Monoclinic Cr7S8 from first principles

Cr7S8 was derived from Cr7Se8 (C2/m) by replacing Se by S.

How was it computed?
The geometry is from PBEsol (VASP, 500 eV cutoff) under symmetry constraints. Single-point runs followed with the hybrid HSE06 (VASP). Values from the machine-learned potential MACE-MPA-0 follow a separate relaxation.

Computing times, on virtual CPUs of a shared AMD EPYC server
Method | k-points | One run
PBEsol (VASP) | 6×6×5 | not given
r2SCAN (VASP) | 6×6×5 | not given
v2-sregTM (VASP) | 6×6×5 | not given
HSE06 (VASP) | 3×3×3 | not given
MACE-MPA-0 | n/a | under 1 s on 1 CPU
PBEsol+DMFT (w2dynamics) | 6×6×6 | 16 min on 16 CPUs
One run is the wall time to compute the 15-atom cell from scratch, at fixed geometry with those k-points, plus any analysis of its bands, orbitals and charges, which differs between methods. DMFT's k-points and times are for primitive cells, which can have fewer atoms, and one run covers its bands and all the iterations of its loop.

The formation energy's elemental references include the S8 molecule. Bulk Cr7S8 was computed with parallel spins. At its relaxed geometry under PBEsol, one antiparallel start ends about 30 meV per magnetic atom lower, so the moment, gap and stability given are not the ground state's.

Where are the atoms?
data_Cr7S8
_symmetry_space_group_name_H-M 'C2/m'
_symmetry_Int_Tables_number 12
_cell_length_a 10.783
_cell_length_b 6.749
_cell_length_c 7.89
_cell_angle_alpha 90
_cell_angle_beta 132.37
_cell_angle_gamma 90
loop_
_atom_site_label
_atom_site_fract_x
_atom_site_fract_y
_atom_site_fract_z
Cr1 0 0 0
Cr2 0.25 0.25 0.5
Cr3 0 0.2766 0.5
Cr4 0.2688 0 0.0166
S1 0.0372 0 0.334
S2 0.5484 0 0.3285
S3 0.2098 0.2474 0.1665

What is known of its stability?
At 0 K, MACE-MPA-0 finds no imaginary vibration in a supercell of 60 atoms.

What does the calculation predict?
Property | PBEsol | HSE06 | MACE-MPA-0
Formation energy (eV/atom) | −0.611 | n/a | −0.576
Spin moment per atom (μB) | 1.11 | 1.51 | n/a
Volume per atom (Å³) | 14.14 | n/a | 15.56
Bulk modulus (GPa) | n/a | n/a | 40

It has no band gap in PBEsol, and the states at the Fermi level are mainly Cr d. Dynamical mean-field theory (PBEsol+DMFT in w2dynamics; U = 4.5 eV and J = 0.7 eV on Cr d; a static U of 3 eV on S p) describes the paramagnet at 600 K. Such results depend on U and J, and some true Mott insulators stay metals. The paramagnet is a bad metal, in which d electrons of Cr scatter too strongly to form quasiparticles, so it has no mass enhancement. It has unscreened d moments of up to 2.9 μB.